Computed properties of C6Cl8O4 (P-1)

This crystal was built from C6H8O4 (P-1) by replacing H by Cl.

Method
Structure relaxed by r2SCAN+D3(BJ) in our DFT code. Relaxed separately: rVV10 (our DFT code) and the machine-learned potential SevenNet-0+D3(BJ).

Computing times, on virtual CPUs of a shared AMD EPYC server
Method | k-points | One run
r2SCAN+D3(BJ) (our DFT code) | 5×3×2 | 69 s on 1 CPU
r2SCAN+D3(BJ) (GPAW) | 5×3×2 | not given
rVV10 (our DFT code) | 5×3×2 | 38 s on 1 CPU
r2SCAN+rVV10 (our DFT code) | 5×3×2 | 22 s on 1 CPU
SevenNet-0+D3(BJ) | n/a | under 1 s on 1 CPU
One run is the wall time to compute the 18-atom cell from scratch, at fixed geometry with those k-points, plus any analysis of its bands, orbitals and charges, which differs between methods.

An atom moved by 1.7 Å as the cell relaxed, so its bonds may not be those that it was built with. The cell's proportions changed by 61% as it relaxed. The formation energy's elemental references include diamond-cubic C.

Properties
Band gap (eV): r2SCAN+D3(BJ) gives 2.75, rVV10 gives 2.33
Formation energy (eV/atom): r2SCAN+D3(BJ) gives −0.473, rVV10 gives −0.491, SevenNet-0+D3(BJ) gives −0.509
Volume per atom (Å³): r2SCAN+D3(BJ) gives 18.90, rVV10 gives 18.24, SevenNet-0+D3(BJ) gives 20.10
Bulk modulus (GPa): rVV10 gives 11, SevenNet-0+D3(BJ) gives 5

In r2SCAN+D3(BJ) the gap is direct; the valence edge is mainly Cl p and C p; the conduction edge is mainly C p and O p. TASK in the program GPAW has no result, as it didn't converge within the allowed steps. The hybrid HSE06+D3 in the program VASP has no result, as it relaxes the crystal to another structure.

Stability
At 0 K, rVV10 finds no imaginary vibration at the zone centre.

Structure
Triclinic, P-1 (No. 2), with a = 5.715 Å, b = 6.005 Å, c = 10.442 Å, α = 76.5°, β = 81.7°, γ = 79.0°
Cl 2i (0.332, 0.763, 0.0159), 2i (0.155, 0.409, 0.3406), 2i (0.325, 0.347, 0.7057), 2i (0.743, 0.172, 0.4338)
C 2i (0.933, 0.079, 0.0336), 2i (0.002, 0.119, 0.1586), 2i (0.131, 0.619, 0.6938)
O 2i (0.875, 0.326, 0.1833), 2i (0.142, 0.992, 0.2282)